Computed properties of Ba3Zr2SnO9 (P-3m1)

This crystal was built from Pb3Zr2TiO9 (P3m1) by replacing Pb by Ba, then replacing Ti by Sn.

Method
The geometry is from PBE (VASP, 520 eV cutoff) under symmetry constraints. Values from the machine-learned potential SevenNet-l3i5 and rSCAN (VASP) follow a separate relaxation.

Computing times, on virtual CPUs of a shared server
Method | k-points | One run
PBE (VASP) | 5×5×4 | 7.2 min on 1 CPU
rSCAN (VASP) | 5×5×4 | 3.6 min on 8 CPUs
SevenNet-l3i5 | n/a | 1 s on 1 CPU
One run is the wall time to compute the 15-atom cell from scratch, at fixed geometry with those k-points, plus any analysis of its bands, orbitals and charges, which differs between methods.

Structure
The crystal is trigonal (P-3m1). Its primitive cell in POSCAR format:
Ba3Zr2SnO9
1.0
5.9528 0 0
-2.9764 5.1553 0
0 0 7.2906
O Sn Zr Ba
9 1 2 3
Direct
0.4994 0.9988 0.5071
0.8333 0.6667 0.841
0.1673 0.3345 0.175
0.4994 0.5006 0.5071
0.8333 0.1667 0.841
0.1673 0.8327 0.175
0.0012 0.5006 0.5071
0.3333 0.1667 0.841
0.6655 0.8327 0.175
0.3333 0.6667 0.341
0.6667 0.3333 0.6731
0 0 0.009
0.3333 0.6667 0.841
0.6667 0.3333 0.1754
0 0 0.5067

Zr has 6 O at 2.11 Å; Sn has 6 O at 2.10 Å.

Properties
Property | PBE | SevenNet-l3i5 | rSCAN
Band gap (eV) | 3.88 | n/a | 4.43
Formation energy (eV/atom) | −2.966 | −2.901 | n/a
Volume per atom (Å³) | 14.92 | 15.14 | 14.54
Bulk modulus (GPa) | n/a | 148 | n/a
Harmonic-mean electron mass (m_e) | 0.849 | n/a | n/a

In PBE the gap is indirect; the valence edge is mainly O p; the conduction edge is mainly Zr d.

Stability
At 0 K, SevenNet-l3i5 finds no imaginary vibration in a supercell of 60 atoms.